Relaxed structures: Sn3Ge3N8

In Sn3Ge3N8, every Sn atom was replaced by Si or Zr. Each began in the structure of Sn3Ge3N8, and the atoms and the lattice relaxed within its symmetry.

Sn3Ge3N8 (R-3m), relaxed in r2SCAN:
{"group": "R-3m", "cell": {"a": 6.091, "c": 15.099}, "sites": [["Ge", "9e", 0, 0.5, 0], ["N", "6c", 0, 0, 0.2625], ["N", "18h", 0.0299, 0.5149, 0.26], ["Sn", "3b", 0, 0, 0.5], ["Sn", "6c", 0, 0, 0.1228]]}

Si3Ge3N8 (R-3m), relaxed in r2SCAN:
{"group": "R-3m", "cell": {"a": 5.642, "c": 13.81}, "sites": [["Ge", "9e", 0, 0.5, 0], ["N", "6c", 0, 0, 0.2546], ["N", "18h", 0.016, 0.508, 0.2481], ["Si", "3b", 0, 0, 0.5], ["Si", "6c", 0, 0, 0.1263]]}

Zr3Ge3N8 (R-3m), relaxed in r2SCAN:
{"group": "R-3m", "cell": {"a": 6.1, "c": 15.474}, "sites": [["Ge", "9e", 0, 0.5, 0], ["N", "6c", 0, 0, 0.2665], ["N", "18h", 0.0225, 0.5112, 0.2591], ["Zr", "3b", 0, 0, 0.5], ["Zr", "6c", 0, 0, 0.1245]]}
